Relaxed structures: Ga2AsSb

One point defect at a time was put into Ga2AsSb: Ga vacancy (next to 3 As, 2 Ga and 1 Sb); Sb vacancy. The perfect cell has 32 atoms. Its lattice was held, and the atoms relaxed.

Ga2AsSb (P21), relaxed in PBEsol:
{"group": "P2_1", "cell": {"a": 4.02, "b": 7.46, "c": 5.779, "beta": 108.68}, "sites": [["As", "2a", 0.1312, 0.4977, 0.1257], ["Ga", "2a", 0.1174, 0.2387, 0.6481], ["Ga", "2a", 0.3554, 0.7605, 0.8848], ["Sb", "2a", 0.3805, 0.0031, 0.3776]]}

A neutral Ga vacancy (next to 3 As, 2 Ga and 1 Sb) in Ga2AsSb (P21), 32-atom cell, relaxed in PBEsol:
31
Lattice="6.2528 0 5.4016 -1.7866 7.4601 5.4964 -1.7866 -7.4601 5.4964" pbc="T T T"
As 0.273 -0.005 0.628
Ga -0.627 -2.042 3.406
Sb 1.277 0.113 3.522
Ga 4.627 -1.806 6.033
As 2.523 0.003 6.039
As -1.499 -0.033 6.123
Ga 0.594 5.714 6.129
Ga 0.564 -1.786 6.202
Ga 1.167 -5.76 7.433
Ga 5.142 1.749 7.359
Sb -0.893 3.613 7.366
Sb 3.072 -3.688 7.469
Ga 1.209 1.725 7.463
Sb 3.089 3.804 7.475
Sb -0.938 -3.797 7.618
Sb -0.393 -0.005 8.933
Sb 3.674 0.035 8.949
Ga 1.395 5.573 8.872
Ga -2.466 -1.995 9.074
Ga 1.583 -1.977 9.07
As 4.176 -3.713 10.215
Ga 2.105 -5.451 10.294
As 0.167 -3.715 10.262
Ga -1.91 2.001 10.34
Ga 2.08 2.001 10.254
As 0.132 3.758 10.259
As 4.066 3.795 10.257
Ga 2.922 -1.767 11.614
As 0.787 -0.003 11.551
Ga 3.329 1.715 12.847
Sb 1.802 0.001 14.41

A neutral Ga vacancy (next to 3 As, 2 Ga and 1 Sb) in Ga2AsSb (P21), 32-atom cell, relaxed in r2SCAN:
31
Lattice="6.3075 0 5.4931 -1.7813 7.4938 5.5653 -1.7813 -7.4938 5.5653" pbc="T T T"
As 0.201 0.003 0.585
Ga -0.652 -2.063 3.344
Sb 1.365 0.025 3.567
Ga 4.637 -1.829 6.109
As 2.437 0.065 6.061
As -1.576 -0.142 6.202
Ga 0.627 5.663 6.189
Ga 0.579 -1.804 6.386
Sb -0.911 3.583 7.422
Ga 1.174 -5.789 7.547
Ga 5.199 1.758 7.456
Sb 3.106 -3.725 7.576
Ga 1.237 1.766 7.61
Sb 3.147 3.822 7.582
Sb -0.95 -3.815 7.795
Ga 1.487 5.583 8.99
Ga 1.644 -1.941 9.124
Sb -0.338 0.052 9.161
Sb 3.804 0.07 9.164
Ga -2.434 -1.987 9.255
As 0.273 -3.699 10.333
As 4.256 -3.733 10.3
Ga 2.136 2.04 10.395
As 0.205 3.82 10.435
As 4.137 3.823 10.428
Ga 2.175 -5.46 10.485
Ga -1.842 2.094 10.607
Ga 2.895 -1.836 11.654
As 0.766 0.003 11.667
Ga 3.371 1.685 12.969
Sb 1.907 0.015 14.668

A neutral Sb vacancy in Ga2AsSb (P21), 32-atom cell, relaxed in PBEsol:
31
Lattice="6.2528 0 5.4016 -1.7866 7.4601 5.4964 -1.7866 -7.4601 5.4964" pbc="T T T"
As 0.4 0.038 0.78
Ga 1.19 -0.078 3.31
Ga -0.72 -1.98 3.466
Ga -0.003 1.897 4.669
Ga 0.62 -1.654 5.883
Ga 4.711 -1.748 5.923
As 2.631 0.045 6.114
As -1.425 0.084 6.21
Ga 1.19 1.831 7.348
Sb -0.719 -3.722 7.448
Sb 3.166 -3.607 7.379
Ga 5.228 1.892 7.351
Sb -0.845 3.817 7.47
Sb 3.099 3.86 7.504
Sb 3.631 0.07 8.728
Ga -2.428 -1.976 8.838
Sb -0.403 0.066 8.829
Ga 1.55 -1.93 8.927
Ga 1.419 5.659 8.957
As 0.214 -3.743 10.236
Ga 2.174 2.004 10.241
As 4.309 3.748 10.188
Ga 2.15 -5.44 10.285
As 4.16 -3.614 10.276
As 0.199 3.707 10.297
Ga -1.905 2.006 10.383
Ga 2.857 -1.657 11.528
Ga -1.095 -1.642 11.559
As 0.921 0.032 11.633
Ga 3.425 1.883 12.893
Sb 1.791 0.13 14.252
